Relaxed structures: Ta6Mo

Films of Ta6Mo with (001) faces were cut to different thicknesses. Each has the bulk's composition, and bare surfaces. Indices refer to the conventional cell of the ordered crystal (C2/m). On the cubic axes of the simpler crystal in which Mo and Ta aren't told apart, (001) is of the type {310}. The in-plane lattice was held at the bulk's, and all atoms relaxed.

Ta6Mo (C2/m), relaxed in PBEsol:
{"group": "C2/m", "cell": {"a": 10.309, "b": 3.242, "c": 7.313, "beta": 98.35}, "sites": [["Mo", "2a", 0, 0, 0], ["Ta", "4i", 0.0715, 0.5, 0.7222], ["Ta", "4i", 0.143, 0, 0.4337], ["Ta", "4i", 0.2059, 0.5, 0.1397]]}

The (001) surface of Ta6Mo (C2/m), 7.2 Å film, relaxed in PBEsol:
7
Lattice="5.4034 -0.0004 0 -0.9726 3.0931 0 0 0 19.2763" pbc="T T F"
Ta 2.387 2.45 6.711
Ta 4.827 1.518 7.592
Ta 1.991 0.626 8.621
Mo 3.424 2.776 9.638
Ta 0.425 1.833 10.655
Ta 2.992 0.941 11.684
Ta 0.029 0.009 12.566

The (001) surface of Ta6Mo (C2/m), 14.5 Å film, relaxed in PBEsol:
14
Lattice="5.4034 -0.0004 0 -0.9726 3.0931 0 0 0 26.512" pbc="T T F"
Ta 2.322 2.429 6.702
Ta 4.78 1.503 7.612
Ta 1.958 0.616 8.64
Mo 3.386 2.764 9.614
Ta 0.375 1.818 10.668
Ta 2.915 0.917 11.662
Ta 4.396 3.082 12.764
Ta 1.443 2.153 13.749
Ta 3.897 1.225 14.85
Ta 1.033 0.325 15.844
Mo 2.454 2.471 16.898
Ta 4.854 1.526 17.872
Ta 2.032 0.639 18.9
Ta 3.518 2.806 19.81

The (001) surface of Ta6Mo (C2/m), 21.7 Å film, relaxed in PBEsol:
21
Lattice="5.4034 -0.0004 0 -0.9726 3.0931 0 0 0 33.7478" pbc="T T F"
Ta 2.303 2.424 6.698
Ta 4.768 1.499 7.607
Ta 1.947 0.612 8.635
Mo 3.379 2.762 9.606
Ta 0.369 1.816 10.667
Ta 2.912 0.916 11.653
Ta 4.387 3.079 12.765
Ta 1.44 2.152 13.737
Ta 3.884 1.221 14.864
Ta 1.02 0.321 15.863
Mo 2.416 2.459 16.874
Ta 4.785 1.505 17.885
Ta 1.921 0.604 18.884
Ta 3.392 2.766 20.01
Ta 0.445 1.84 20.983
Ta 2.893 0.91 22.094
Ta 0.032 0.01 23.081
Mo 1.453 2.156 24.142
Ta 3.858 1.213 25.112
Ta 1.037 0.326 26.141
Ta 2.529 2.495 27.05
